Cubic Ti2RuMo from first principles

This crystal was built from Ti2WMo (F-43m; itself made from Mo by substitution) by replacing W by Ru.

The DFT code relaxed the cell in PBEsol, with the DFT code's soft PAW datasets, plane waves to 420 eV, Gaussian smearing of 0.1 eV. A copy was also relaxed with the machine-learned potential SevenNet-l3i5.

Computing times, on virtual CPUs of a shared Intel Xeon (Granite Rapids) server
Method | k-points | One run
PBEsol | 11×11×11 | 30 s on 1 CPU
r2SCAN | 11×11×11 | 22 s on 1 CPU
SevenNet-l3i5 | n/a | under 1 s on 1 CPU
One run is the wall time to compute the 4-atom cell from scratch, at fixed geometry with those k-points, plus any analysis of its bands, orbitals and charges, which differs between methods.

The plasma energy is the unscreened one, from the bands' slopes on the Fermi surface, which was sampled on a fine grid of its own, and not on the k-mesh. It is not the plasmon's energy, which is shifted by transitions between bands. Among metals that have been measured, Drude fits to optical data mostly come within 10% of such values for simple and noble metals. They are up to about 40% lower for transition metals and their compounds, and lower still for strongly correlated ones. The resistivity is only the part that phonons cause in a perfect, ordered crystal, by the Boltzmann equation with harmonic phonons and no thermal expansion. In tests, half of 39 compounds measured 1.2 to 2 times PBEsol's, in part from their defects. A third measured more, carbides often several times as much, and a few somewhat less.

The crystal is cubic (F-43m). Its primitive cell in JSON:
{"lattice_angstrom": [[0.0, 3.0888, 3.0888], [3.0888, 0.0, 3.0888], [3.0888, 3.0888, 0.0]], "species": ["Ti", "Ti", "Mo", "Ru"], "fractional": [[0.5, 0.5, 0.5], [0.25, 0.25, 0.25], [0.0, 0.0, 0.0], [0.75, 0.75, 0.75]]}

At 0 K, PBEsol finds no imaginary vibration in a supercell of 108 atoms.

Method | Formation energy (eV/atom) | Volume per atom (Å³) | Resistivity from phonons at 300 K (mean over directions), in μΩ cm | Drude plasma energy (mean over directions), in eV
PBEsol | −0.236 | 14.73 | 13.5 | 6.20
SevenNet-l3i5 | −0.345 | 15.35 | n/a | n/a

It has no band gap in PBEsol, and the states at the Fermi level are mainly Ti d.